Relaxed structures: TiSiO4

In TiSiO4, a fraction x of the Ti atoms was replaced by Hf. Every composition used one cell of 12 atoms with 2 of these sites, and the atoms and the lattice relaxed.

HfTiSi2O8 (P1), relaxed in PBE (VASP) (doubtful):
12
Lattice="-2.6485 0.1163 -4.6389 2.6542 0.1143 -4.6422 0.0033 -9.5407 0.0544" pbc="T T T"
O -0.627 0.045 -7.563
O 1.103 -4.505 -6.932
O -0.036 -6.797 -6.208
Si -0.173 -5.175 -6.17
Ti 0.184 -8.606 -6.146
O -0.489 -9.369 -4.652
O -0.226 -4.688 -4.615
Si -0.176 -4.204 -3.058
Hf 0.17 -0.645 -3.078
O -0.037 -2.581 -3.024
O 1.101 -4.869 -2.296
O -0.738 -9.237 -1.592

HfSiO4 (C2), relaxed in PBE (VASP):
{"group": "C2", "cell": {"a": 9.374, "b": 5.19, "c": 9.744, "beta": 93.48}, "sites": [["Hf", "4c", 0.1675, 0.563, 0.9139], ["O", "2a", 0, 0.4425, 0], ["O", "2b", 0, 0.4083, 0.5], ["O", "4c", 0.1772, 0.4919, 0.7174], ["O", "4c", 0.1795, 0.926, 0.9629], ["O", "4c", 0.2478, 0.6615, 0.4719], ["Si", "4c", 0.1685, 0.4321, 0.5533]]}
